Relaxed structures: Hf2ZrTiO8

In Hf2ZrTiO8, every Ti atom was replaced by Si, Ge, Nb or Mo. Each began in the structure of Hf2ZrTiO8, and the atoms and the lattice relaxed within its symmetry.

Hf2ZrTiO8 (P-42m), relaxed in LAK (VASP):
{"group": "P-42m", "cell": {"a": 5.075, "c": 5.113}, "sites": [["Hf", "2f", 0, 0.5, 0.5], ["O", "4n", 0.2099, 0.2099, 0.7014], ["O", "4n", 0.2854, 0.2854, 0.2091], ["Ti", "1d", 0.5, 0.5, 0], ["Zr", "1a", 0, 0, 0]]}

Hf2ZrSiO8 (P-42m), relaxed in LAK (VASP):
{"group": "P-42m", "cell": {"a": 5.021, "c": 5.047}, "sites": [["Hf", "2f", 0, 0.5, 0.5], ["O", "4n", 0.1967, 0.1967, 0.6916], ["O", "4n", 0.3078, 0.3078, 0.1911], ["Si", "1d", 0.5, 0.5, 0], ["Zr", "1a", 0, 0, 0]]}

Hf2ZrGeO8 (P-42m), relaxed in r2SCAN (VASP):
{"group": "P-42m", "cell": {"a": 5.029, "c": 5.048}, "sites": [["Ge", "1d", 0.5, 0.5, 0], ["Hf", "2f", 0, 0.5, 0.5], ["O", "4n", 0.2013, 0.2013, 0.697], ["O", "4n", 0.2952, 0.2952, 0.2049], ["Zr", "1a", 0, 0, 0]]}

Hf2ZrGeO8 (P-42m), relaxed in PBEsol (VASP):
{"group": "P-42m", "cell": {"a": 5.018, "c": 5.027}, "sites": [["Ge", "1d", 0.5, 0.5, 0], ["Hf", "2f", 0, 0.5, 0.5], ["O", "4n", 0.2016, 0.2016, 0.6987], ["O", "4n", 0.2944, 0.2944, 0.2072], ["Zr", "1a", 0, 0, 0]]}

Hf2ZrGeO8 (P-42m), relaxed in LAK (VASP):
{"group": "P-42m", "cell": {"a": 5.067, "c": 5.095}, "sites": [["Ge", "1d", 0.5, 0.5, 0], ["Hf", "2f", 0, 0.5, 0.5], ["O", "4n", 0.2017, 0.2017, 0.6961], ["O", "4n", 0.2944, 0.2944, 0.2045], ["Zr", "1a", 0, 0, 0]]}

Hf2ZrNbO8 (P-42m), relaxed in r2SCAN (VASP):
{"group": "P-42m", "cell": {"a": 5.054, "c": 5.145}, "sites": [["Hf", "2f", 0, 0.5, 0.5], ["Nb", "1d", 0.5, 0.5, 0], ["O", "4n", 0.2331, 0.2331, 0.6978], ["O", "4n", 0.2627, 0.2627, 0.1995], ["Zr", "1a", 0, 0, 0]]}

Hf2ZrNbO8 (P-42m), relaxed in PBEsol (VASP):
{"group": "P-42m", "cell": {"a": 5.037, "c": 5.094}, "sites": [["Hf", "2f", 0, 0.5, 0.5], ["Nb", "1d", 0.5, 0.5, 0], ["O", "4n", 0.2329, 0.2329, 0.7048], ["O", "4n", 0.2639, 0.2639, 0.2063], ["Zr", "1a", 0, 0, 0]]}

Hf2ZrNbO8 (P-42m), relaxed in LAK (VASP):
{"group": "P-42m", "cell": {"a": 5.099, "c": 5.25}, "sites": [["Hf", "2f", 0, 0.5, 0.5], ["Nb", "1d", 0.5, 0.5, 0], ["O", "4n", 0.2374, 0.2374, 0.6899], ["O", "4n", 0.2576, 0.2576, 0.1933], ["Zr", "1a", 0, 0, 0]]}

Hf2ZrMoO8 (P-42m), spin-polarized, relaxed in PBEsol (VASP):
{"group": "P-42m", "cell": {"a": 5.032, "c": 5.046}, "sites": [["Hf", "2f", 0, 0.5, 0.5], ["Mo", "1d", 0.5, 0.5, 0], ["O", "4n", 0.2238, 0.2238, 0.7187], ["O", "4n", 0.2737, 0.2737, 0.2253], ["Zr", "1a", 0, 0, 0]]}

Hf2ZrMoO8 (P-42m), spin-polarized, relaxed in LAK (VASP):
{"group": "P-42m", "cell": {"a": 5.085, "c": 5.153}, "sites": [["Hf", "2f", 0, 0.5, 0.5], ["Mo", "1d", 0.5, 0.5, 0], ["O", "4n", 0.2241, 0.2241, 0.7057], ["O", "4n", 0.2706, 0.2706, 0.2129], ["Zr", "1a", 0, 0, 0]]}

Hf2ZrSiO8 (P-42m), held on the lattice of Hf2ZrTiO8, relaxed in r2SCAN (VASP):
{"group": "P-42m", "cell": {"a": 5.039, "c": 5.061}, "sites": [["Hf", "2f", 0, 0.5, 0.5], ["O", "4n", 0.1962, 0.1962, 0.6914], ["O", "4n", 0.3075, 0.3075, 0.1918], ["Si", "1d", 0.5, 0.5, 0], ["Zr", "1a", 0, 0, 0]]}

Hf2ZrSiO8 (P-42m), held on the lattice of Hf2ZrTiO8, relaxed in PBEsol (VASP):
{"group": "P-42m", "cell": {"a": 5.024, "c": 5.037}, "sites": [["Hf", "2f", 0, 0.5, 0.5], ["O", "4n", 0.1967, 0.1967, 0.6934], ["O", "4n", 0.306, 0.306, 0.1946], ["Si", "1d", 0.5, 0.5, 0], ["Zr", "1a", 0, 0, 0]]}

Hf2ZrSiO8 (P-42m), held on the lattice of Hf2ZrTiO8, relaxed in LAK (VASP):
{"group": "P-42m", "cell": {"a": 5.074, "c": 5.116}, "sites": [["Hf", "2f", 0, 0.5, 0.5], ["O", "4n", 0.196, 0.196, 0.6897], ["O", "4n", 0.3084, 0.3084, 0.1888], ["Si", "1d", 0.5, 0.5, 0], ["Zr", "1a", 0, 0, 0]]}
